Magnetic moments of La3Mn2O7 (Cmcm)

The starting structure is that of La3Ni2O7 (Cmcm), with Ni replaced by Mn.

VASP relaxed the atoms and the lattice in PBE+U, with PBE PAW potentials (O, Mn_pv, La), a 520 eV cutoff, Gaussian smearing of 0.05 eV, U = 3.9 eV on Mn d and 4×4×4 k-points along the computed cell's own vectors. r2SCAN was run once at that geometry, with no U, from the same starting spins. The spins are collinear and spin–orbit coupling is left out, so no moment has an orbital part. An atom's moment is the part within a sphere round it, so the atoms' moments needn't add up to the cell's. In a test, such moments on V to Ni lay typically 0.2 to 0.4 μB from measured ordered moments. In a test, a search of spin orders like the one below ended with antiparallel spins for three in four known antiferromagnets, and with parallel ones for seven in eight ferromagnets.

Computing times, on virtual CPUs of a shared Intel Xeon server
Method | k-points | Work | Runs | Total CPU time
PBE+U (VASP) | 4×4×4 | 1 cell of 24 atoms, relaxed | 5 | 8.2 h
r2SCAN (VASP) | 4×4×4 | 1 cell of 24 atoms, fixed geometry | 1 | 3 h
A total includes any relaxation, mostly from another method's geometry, and further runs for band edges, spin states, other properties or references, whose cells and meshes can differ.

A machine-learned potential finds that the relaxed structure, once disturbed, distorts and gains about 12 meV per atom or more. In a metal, r2SCAN tends to overstate moments. The PBE+U formation energy is against the pure elements, each relaxed by the same method but with no U on Mn. It includes the fitted corrections of Wang et al. (2021) that the Materials Project uses: −0.687 eV for each O and −1.668 eV for each Mn. In a test on known compounds, such values lay typically 0.05 eV per atom from measured enthalpies, and over 0.18 in one case of ten. It doesn't show whether the crystal is stable against other compounds.

The crystal is orthorhombic, Cmcm (No. 63), with a = 20.912 Å, b = 5.731 Å, c = 5.590 Å. These and the sites are of the conventional cell, and the computed one has 24 atoms.

Element | Site | Position | Spin moment in PBE+U (μB) | Spin moment in r2SCAN (μB)
O | 8e | 0.0819, 0, 0 | −0.02 | 0.03
O | 8e | 0.3798, 0, 0 | −0.01 | 0.04
O | 8g | 0.2084, 0.1686, 1/4 | 0.02 | 0.03
O | 4c | 0, 0.3573, 1/4 | 0.05 | 0.09
Mn | 8g | 0.0972, 0.2574, 1/4 | 4.28 | 4.14
La | 8g | 0.3165, 0.2632, 1/4 | 0.02 | 0.02
La | 4c | 0, 0.2407, 3/4 | 0.02 | 0.02

Property | Method and value
Net spin moment of the 24-atom cell | PBE+U gives 18.00 μB, r2SCAN gives 18.00 μB
Formation energy | PBE+U gives −3.152 eV/atom
Volume | PBE+U gives 13.95 Å³ per atom

In PBE+U the state given has parallel spins, and no gap or one of under 0.1 eV. Its spins started with sizes of 5 μB on Mn. The crystal was first relaxed from a start with parallel spins, and two other patterns of signs were then tried at that geometry. The first state is the one given. The nearest other had antiparallel spins that cancel, and lay 4 meV per atom of Mn above it. So small a difference leaves the true order open. The relaxation kept the symmetry of the atoms and their starting spins. Any distortions of under 0.02 Å were then averaged out.